Computed properties of Co6NiTa2V2 (P3m1)

This crystal was built from Co6NiGe2Si2 (P3m1; itself made from Co7Ge4 by substitution) by replacing Ge by Ta, then replacing Si by V.

How was it computed?
r2SCAN: meta-GGA DFT (our DFT code), gave the structure
HSE06: hybrid DFT (our DFT code), relaxed for itself
PBEsol: plane-wave DFT (our DFT code), relaxed for itself

Computing times, on virtual CPUs of a shared Intel Xeon server
Method | k-points | One run
r2SCAN (our DFT code) | 9×9×3 | 2.3 min on 1 CPU
r2SCAN (VASP) | 9×9×3 | not given
PBEsol (our DFT code) | 9×9×3 | 85 s on 1 CPU
r2SCAN+rVV10 (our DFT code) | 9×9×3 | 1.7 min on 1 CPU
HSE06 (our DFT code) | 9×9×3 | 3.3 min on 12 CPUs
One run is the wall time to compute the 11-atom cell from scratch, at fixed geometry with those k-points, plus any analysis of its bands, orbitals and charges, which differs between methods.

The properties listed below are for a state with no moment on Co or Ni. HSE06 tends to make a metal's bands too wide and its moments too large, so a GGA is often nearer to measurement. The density of states is a broadened average over interpolated bands, and can be 20% or more from the value at the Fermi level itself.

Where are the atoms?
The crystal is trigonal (P3m1). Its primitive cell in JSON:
{"lattice_angstrom": [[3.9765, 0.0, 0.0], [-1.9882, 3.4437, 0.0], [0.0, 0.0, 9.8403]], "species": ["V", "V", "Co", "Co", "Co", "Co", "Co", "Co", "Ni", "Ta", "Ta"], "fractional": [[0.6667, 0.3333, 0.7484], [0.3333, 0.6667, 0.5187], [0.0, 0.0, 0.8704], [0.0, 0.0, 0.1252], [0.0, 0.0, 0.6274], [0.6667, 0.3333, 0.485], [0.3333, 0.6667, 0.7519], [0.3333, 0.6667, 0.2764], [0.0, 0.0, 0.3811], [0.6667, 0.3333, 0.2185], [0.3333, 0.6667, 0.9971]]}

What does the calculation predict?
Method | Formation energy (eV/atom) | Volume per atom (Å³) | Density of states within 0.4 eV of E_F (states/eV per atom)
r2SCAN | 0.034 | 12.25 | 0.87
HSE06 | 0.283 | 12.11 | 0.41
PBEsol | −0.114 | 12.13 | 0.93

It has no band gap in r2SCAN. It has none in HSE06 either.

What is known of its stability?
At 0 K, the machine-learned potential MACE-MPA-0 finds no imaginary vibration in a supercell of 44 atoms. In r2SCAN it is unstable against its elements.